Relaxed structures: CdHgSeTe

In CdHgSeTe, one Te atom in 8 (next to 4 Hg) was replaced by S, As or I. All runs used one cell of 32 atoms, in which the atoms and the lattice relaxed.

CdHgSeTe (P-4m2), relaxed in r2SCAN (our DFT code):
{"group": "P-4m2", "cell": {"a": 4.513, "c": 12.653}, "sites": [["Cd", "2g", 0, 0.5, 0.8668], ["Hg", "2g", 0, 0.5, 0.3666], ["Se", "2f", 0.5, 0.5, 0.248], ["Te", "1a", 0, 0, 0], ["Te", "1d", 0, 0, 0.5]]}

CdHgSeTe (P-4m2), relaxed in PBEsol (our DFT code):
{"group": "P-4m2", "cell": {"a": 4.469, "c": 12.555}, "sites": [["Cd", "2g", 0, 0.5, 0.8669], ["Hg", "2g", 0, 0.5, 0.3664], ["Se", "2f", 0.5, 0.5, 0.248], ["Te", "1a", 0, 0, 0], ["Te", "1d", 0, 0, 0.5]]}

CdHgSeTe (P-4m2), relaxed in SOGGA11 (VASP):
{"group": "P-4m2", "cell": {"a": 4.638, "c": 13.149}, "sites": [["Cd", "2g", 0, 0.5, 0.8669], ["Hg", "2g", 0, 0.5, 0.3675], ["Se", "2f", 0.5, 0.5, 0.2486], ["Te", "1a", 0, 0, 0], ["Te", "1d", 0, 0, 0.5]]}

CdHgSeTe (P-4m2), relaxed in r2SCAN+D3(BJ)-ATM (our DFT code):
{"group": "P-4m2", "cell": {"a": 4.493, "c": 12.589}, "sites": [["Cd", "2g", 0, 0.5, 0.8667], ["Hg", "2g", 0, 0.5, 0.3665], ["Se", "2f", 0.5, 0.5, 0.2479], ["Te", "1a", 0, 0, 0], ["Te", "1d", 0, 0, 0.5]]}

CdHgSeTe (P-4m2), relaxed in HSE06 (our DFT code):
{"group": "P-4m2", "cell": {"a": 4.506, "c": 12.692}, "sites": [["Cd", "2g", 0, 0.5, 0.1333], ["Hg", "2g", 0, 0.5, 0.6328], ["Se", "2e", 0, 0, 0.249], ["Te", "1b", 0.5, 0.5, 0], ["Te", "1c", 0.5, 0.5, 0.5]]}

CdHgSeTe (P-4m2), relaxed in r2SCAN0 (our DFT code):
{"group": "P-4m2", "cell": {"a": 4.479, "c": 12.61}, "sites": [["Cd", "2g", 0, 0.5, 0.8663], ["Hg", "2g", 0, 0.5, 0.3673], ["Se", "2f", 0.5, 0.5, 0.2492], ["Te", "1a", 0, 0, 0], ["Te", "1d", 0, 0, 0.5]]}

CdHgSeTe (P-4m2), relaxed in PBEsol+D3(BJ) (SIESTA):
{"group": "P-4m2", "cell": {"a": 4.444, "c": 12.432}, "sites": [["Cd", "2g", 0, 0.5, 0.8674], ["Hg", "2g", 0, 0.5, 0.3651], ["Se", "2f", 0.5, 0.5, 0.2476], ["Te", "1a", 0, 0, 0], ["Te", "1d", 0, 0, 0.5]]}

S substituting for Te (next to 4 Hg) in CdHgSeTe (P-4m2), 1 in 8, relaxed in r2SCAN (our DFT code):
{"group": "I-4m2", "cell": {"a": 8.967, "c": 25.133}, "sites": [["Cd", "8i", 0, 0.2466, 0.1844], ["Cd", "8i", 0, 0.2548, 0.6804], ["Hg", "8i", 0, 0.235, 0.9395], ["Hg", "8i", 0, 0.2505, 0.4324], ["S", "2a", 0, 0, 0], ["Se", "16j", 0.2445, 0.2459, 0.8759], ["Te", "2b", 0, 0, 0.5], ["Te", "2c", 0, 0.5, 0.25], ["Te", "2d", 0, 0.5, 0.75], ["Te", "4e", 0, 0, 0.2539], ["Te", "4f", 0, 0.5, 0]]}

S substituting for Te (next to 4 Hg) in CdHgSeTe (P-4m2), 1 in 8, relaxed in PBEsol (our DFT code):
{"group": "I-4m2", "cell": {"a": 8.88, "c": 24.946}, "sites": [["Cd", "8i", 0, 0.2467, 0.1844], ["Cd", "8i", 0, 0.2548, 0.6805], ["Hg", "8i", 0, 0.2345, 0.9394], ["Hg", "8i", 0, 0.2507, 0.4324], ["S", "2a", 0, 0, 0], ["Se", "16j", 0.2446, 0.2459, 0.8759], ["Te", "2b", 0, 0, 0.5], ["Te", "2c", 0, 0.5, 0.25], ["Te", "2d", 0, 0.5, 0.75], ["Te", "4e", 0, 0, 0.2538], ["Te", "4f", 0, 0.5, 0.5001]]}

S substituting for Te (next to 4 Hg) in CdHgSeTe (P-4m2), 1 in 8, relaxed in SOGGA11 (VASP):
{"group": "I-4m2", "cell": {"a": 9.228, "c": 26.082}, "sites": [["Cd", "8i", 0, 0.2486, 0.1836], ["Cd", "8i", 0, 0.2527, 0.6815], ["Hg", "8i", 0, 0.2361, 0.9386], ["Hg", "8i", 0, 0.2511, 0.4337], ["S", "2a", 0, 0, 0], ["Se", "16j", 0.2469, 0.2472, 0.8761], ["Te", "2b", 0, 0, 0.5], ["Te", "2c", 0, 0.5, 0.25], ["Te", "2d", 0, 0.5, 0.75], ["Te", "4e", 0, 0, 0.252], ["Te", "4f", 0, 0.5, 0.5004]]}

S substituting for Te (next to 4 Hg) in CdHgSeTe (P-4m2), 1 in 8, relaxed in r2SCAN+D3(BJ)-ATM (our DFT code):
{"group": "I-4m2", "cell": {"a": 8.928, "c": 25.005}, "sites": [["Cd", "8i", 0, 0.2463, 0.1845], ["Cd", "8i", 0, 0.2551, 0.6802], ["Hg", "8i", 0, 0.235, 0.9396], ["Hg", "8i", 0, 0.2504, 0.4322], ["S", "2a", 0, 0, 0], ["Se", "16j", 0.2442, 0.2457, 0.8759], ["Te", "2b", 0, 0, 0.5], ["Te", "2c", 0, 0.5, 0.25], ["Te", "2d", 0, 0.5, 0.75], ["Te", "4e", 0, 0, 0.2541], ["Te", "4f", 0, 0.5, 0.0001]]}

S substituting for Te (next to 4 Hg) in CdHgSeTe (P-4m2), 1 in 8, relaxed in HSE06 (our DFT code):
{"group": "I-4m2", "cell": {"a": 8.953, "c": 25.216}, "sites": [["Cd", "8i", 0, 0.247, 0.1841], ["Cd", "8i", 0, 0.2544, 0.6805], ["Hg", "8i", 0, 0.2351, 0.9394], ["Hg", "8i", 0, 0.2508, 0.4329], ["S", "2a", 0, 0, 0], ["Se", "16j", 0.2451, 0.2461, 0.8763], ["Te", "2b", 0, 0, 0.5], ["Te", "2c", 0, 0.5, 0.25], ["Te", "2d", 0, 0.5, 0.75], ["Te", "4e", 0, 0, 0.2534], ["Te", "4f", 0, 0.5, 0.5001]]}

S substituting for Te (next to 4 Hg) in CdHgSeTe (P-4m2), 1 in 8, relaxed in r2SCAN0 (our DFT code):
{"group": "I-4m2", "cell": {"a": 8.899, "c": 25.056}, "sites": [["Cd", "8i", 0, 0.2467, 0.1841], ["Cd", "8i", 0, 0.2548, 0.6802], ["Hg", "8i", 0, 0.2352, 0.9396], ["Hg", "8i", 0, 0.2506, 0.4328], ["S", "2a", 0, 0, 0], ["Se", "16j", 0.2447, 0.2459, 0.8764], ["Te", "2b", 0, 0, 0.5], ["Te", "2c", 0, 0.5, 0.25], ["Te", "2d", 0, 0.5, 0.75], ["Te", "4e", 0, 0, 0.2538], ["Te", "4f", 0, 0.5, 0]]}

S substituting for Te (next to 4 Hg) in CdHgSeTe (P-4m2), 1 in 8, relaxed in PBEsol+D3(BJ) (SIESTA):
{"group": "I-4m2", "cell": {"a": 8.825, "c": 24.711}, "sites": [["Cd", "8i", 0, 0.2454, 0.1852], ["Cd", "8i", 0, 0.2561, 0.6801], ["Hg", "8i", 0, 0.2342, 0.9399], ["Hg", "8i", 0, 0.2497, 0.4309], ["S", "2a", 0, 0, 0], ["Se", "16j", 0.2429, 0.2452, 0.8757], ["Te", "2b", 0, 0, 0.5], ["Te", "2c", 0, 0.5, 0.25], ["Te", "2d", 0, 0.5, 0.75], ["Te", "4e", 0, 0, 0.255], ["Te", "4f", 0, 0.5, 0.0006]]}

As substituting for Te (next to 4 Hg) in CdHgSeTe (P-4m2), 1 in 8, relaxed in r2SCAN (our DFT code):
{"group": "I-4m2", "cell": {"a": 8.923, "c": 25.479}, "sites": [["As", "2a", 0, 0, 0], ["Cd", "8i", 0, 0.2497, 0.183], ["Cd", "8i", 0, 0.2511, 0.6823], ["Hg", "8i", 0, 0.2281, 0.9382], ["Hg", "8i", 0, 0.2538, 0.4335], ["Se", "16j", 0.2475, 0.2493, 0.8752], ["Te", "2b", 0, 0, 0.5], ["Te", "2c", 0, 0.5, 0.25], ["Te", "2d", 0, 0.5, 0.75], ["Te", "4e", 0, 0, 0.2508], ["Te", "4f", 0, 0.5, 0.5021]]}

As substituting for Te (next to 4 Hg) in CdHgSeTe (P-4m2), 1 in 8, relaxed in PBEsol (our DFT code):
{"group": "I-4m2", "cell": {"a": 8.841, "c": 25.261}, "sites": [["As", "2a", 0, 0, 0], ["Cd", "8i", 0, 0.2498, 0.183], ["Cd", "8i", 0, 0.2509, 0.6824], ["Hg", "8i", 0, 0.2294, 0.9379], ["Hg", "8i", 0, 0.2535, 0.4334], ["Se", "16j", 0.2475, 0.2494, 0.8753], ["Te", "2b", 0, 0, 0.5], ["Te", "2c", 0, 0.5, 0.25], ["Te", "2d", 0, 0.5, 0.75], ["Te", "4e", 0, 0, 0.2506], ["Te", "4f", 0, 0.5, 0.502]]}

As substituting for Te (next to 4 Hg) in CdHgSeTe (P-4m2), 1 in 8, relaxed in SOGGA11 (VASP):
{"group": "I-4m2", "cell": {"a": 9.194, "c": 26.356}, "sites": [["As", "2a", 0, 0, 0], ["Cd", "8i", 0, 0.25, 0.183], ["Cd", "8i", 0, 0.2509, 0.6824], ["Hg", "8i", 0, 0.2295, 0.9387], ["Hg", "8i", 0, 0.2523, 0.4335], ["Se", "16j", 0.2482, 0.2492, 0.8754], ["Te", "2b", 0, 0, 0.5], ["Te", "2c", 0, 0.5, 0.25], ["Te", "2d", 0, 0.5, 0.75], ["Te", "4e", 0, 0, 0.2505], ["Te", "4f", 0, 0.5, 0.5009]]}

As substituting for Te (next to 4 Hg) in CdHgSeTe (P-4m2), 1 in 8, relaxed in r2SCAN+D3(BJ)-ATM (our DFT code):
{"group": "I-4m2", "cell": {"a": 8.882, "c": 25.365}, "sites": [["As", "2a", 0, 0, 0], ["Cd", "8i", 0, 0.2497, 0.1829], ["Cd", "8i", 0, 0.2511, 0.6822], ["Hg", "8i", 0, 0.2281, 0.9381], ["Hg", "8i", 0, 0.2539, 0.4335], ["Se", "16j", 0.2474, 0.2493, 0.8753], ["Te", "2b", 0, 0, 0.5], ["Te", "2c", 0, 0.5, 0.25], ["Te", "2d", 0, 0.5, 0.75], ["Te", "4e", 0, 0, 0.2508], ["Te", "4f", 0, 0.5, 0.5022]]}

As substituting for Te (next to 4 Hg) in CdHgSeTe (P-4m2), 1 in 8, relaxed in HSE06 (our DFT code):
{"group": "I-4m2", "cell": {"a": 8.914, "c": 25.554}, "sites": [["As", "2a", 0, 0, 0], ["Cd", "8i", 0, 0.2497, 0.1831], ["Cd", "8i", 0, 0.2512, 0.6823], ["Hg", "8i", 0, 0.2296, 0.9379], ["Hg", "8i", 0, 0.2528, 0.4336], ["Se", "16j", 0.2477, 0.2492, 0.8756], ["Te", "2b", 0, 0, 0.5], ["Te", "2c", 0, 0.5, 0.25], ["Te", "2d", 0, 0.5, 0.75], ["Te", "4e", 0, 0, 0.2508], ["Te", "4f", 0, 0.5, 0.5016]]}

As substituting for Te (next to 4 Hg) in CdHgSeTe (P-4m2), 1 in 8, relaxed in PBEsol+D3(BJ) (SIESTA):
{"group": "I-4m2", "cell": {"a": 8.76, "c": 25.193}, "sites": [["As", "2a", 0, 0, 0], ["Cd", "8i", 0, 0.2498, 0.1832], ["Cd", "8i", 0, 0.2508, 0.6827], ["Hg", "8i", 0, 0.2292, 0.9367], ["Hg", "8i", 0, 0.2541, 0.4332], ["Se", "16j", 0.2476, 0.2495, 0.8751], ["Te", "2b", 0, 0, 0.5], ["Te", "2c", 0, 0.5, 0.25], ["Te", "2d", 0, 0.5, 0.75], ["Te", "4e", 0, 0, 0.2506], ["Te", "4f", 0, 0.5, 0.5027]]}

I substituting for Te (next to 4 Hg) in CdHgSeTe (P-4m2), 1 in 8, relaxed in r2SCAN (our DFT code):
{"group": "I-4m2", "cell": {"a": 9.057, "c": 25.592}, "sites": [["Cd", "8i", 0, 0.2493, 0.1844], ["Cd", "8i", 0, 0.2496, 0.6841], ["Hg", "8i", 0, 0.2465, 0.4333], ["Hg", "8i", 0, 0.2763, 0.9255], ["I", "2a", 0, 0, 0], ["Se", "16j", 0.2475, 0.2507, 0.3728], ["Te", "2b", 0, 0, 0.5], ["Te", "2c", 0, 0.5, 0.25], ["Te", "2d", 0, 0.5, 0.75], ["Te", "4e", 0, 0, 0.2502], ["Te", "4f", 0, 0.5, 0.0013]]}

I substituting for Te (next to 4 Hg) in CdHgSeTe (P-4m2), 1 in 8, relaxed in PBEsol (our DFT code):
{"group": "I-4m2", "cell": {"a": 8.97, "c": 25.317}, "sites": [["Cd", "8i", 0, 0.2491, 0.1845], ["Cd", "8i", 0, 0.2502, 0.6839], ["Hg", "8i", 0, 0.2466, 0.4331], ["Hg", "8i", 0, 0.2732, 0.9264], ["I", "2a", 0, 0, 0], ["Se", "16j", 0.2475, 0.251, 0.3731], ["Te", "2b", 0, 0, 0.5], ["Te", "2c", 0, 0.5, 0.25], ["Te", "2d", 0, 0.5, 0.75], ["Te", "4e", 0, 0, 0.2505], ["Te", "4f", 0, 0.5, 0.0015]]}

I substituting for Te (next to 4 Hg) in CdHgSeTe (P-4m2), 1 in 8, relaxed in SOGGA11 (VASP):
{"group": "I-4m2", "cell": {"a": 9.336, "c": 26.644}, "sites": [["Cd", "8i", 0, 0.2488, 0.685], ["Cd", "8i", 0, 0.2497, 0.1843], ["Hg", "8i", 0, 0.2478, 0.4343], ["Hg", "8i", 0, 0.2761, 0.9245], ["I", "2a", 0, 0, 0], ["Se", "16j", 0.2477, 0.2497, 0.3726], ["Te", "2b", 0, 0, 0.5], ["Te", "2c", 0, 0.5, 0.25], ["Te", "2d", 0, 0.5, 0.75], ["Te", "4e", 0, 0, 0.2496], ["Te", "4f", 0, 0.5, 0.5005]]}

I substituting for Te (next to 4 Hg) in CdHgSeTe (P-4m2), 1 in 8, relaxed in r2SCAN+D3(BJ)-ATM (our DFT code):
{"group": "I-4m2", "cell": {"a": 9.017, "c": 25.46}, "sites": [["Cd", "8i", 0, 0.2492, 0.1844], ["Cd", "8i", 0, 0.2499, 0.684], ["Hg", "8i", 0, 0.2461, 0.433], ["Hg", "8i", 0, 0.2761, 0.9259], ["I", "2a", 0, 0, 0], ["Se", "16j", 0.2477, 0.2509, 0.3729], ["Te", "2b", 0, 0, 0.5], ["Te", "2c", 0, 0.5, 0.25], ["Te", "2d", 0, 0.5, 0.75], ["Te", "4e", 0, 0, 0.2503], ["Te", "4f", 0, 0.5, 0.0017]]}

I substituting for Te (next to 4 Hg) in CdHgSeTe (P-4m2), 1 in 8, relaxed in HSE06 (our DFT code):
{"group": "I-4m2", "cell": {"a": 9.053, "c": 25.634}, "sites": [["Cd", "8i", 0, 0.2493, 0.6842], ["Cd", "8i", 0, 0.2497, 0.1842], ["Hg", "8i", 0, 0.2471, 0.4337], ["Hg", "8i", 0, 0.2746, 0.9258], ["I", "2a", 0, 0, 0], ["Se", "16j", 0.2474, 0.2505, 0.3733], ["Te", "2b", 0, 0, 0.5], ["Te", "2c", 0, 0.5, 0.25], ["Te", "2d", 0, 0.5, 0.75], ["Te", "4e", 0, 0, 0.2499], ["Te", "4f", 0, 0.5, 0.0009]]}

I substituting for Te (next to 4 Hg) in CdHgSeTe (P-4m2), 1 in 8, relaxed in PBEsol+D3(BJ) (SIESTA):
{"group": "I-4m2", "cell": {"a": 8.916, "c": 25.035}, "sites": [["Cd", "8i", 0, 0.2478, 0.1853], ["Cd", "8i", 0, 0.2518, 0.6832], ["Hg", "8i", 0, 0.2449, 0.4315], ["Hg", "8i", 0, 0.2713, 0.9282], ["I", "2a", 0, 0, 0], ["Se", "16j", 0.2479, 0.2508, 0.1268], ["Te", "2b", 0, 0, 0.5], ["Te", "2c", 0, 0.5, 0.25], ["Te", "2d", 0, 0.5, 0.75], ["Te", "4e", 0, 0, 0.2517], ["Te", "4f", 0, 0.5, 0.0032]]}
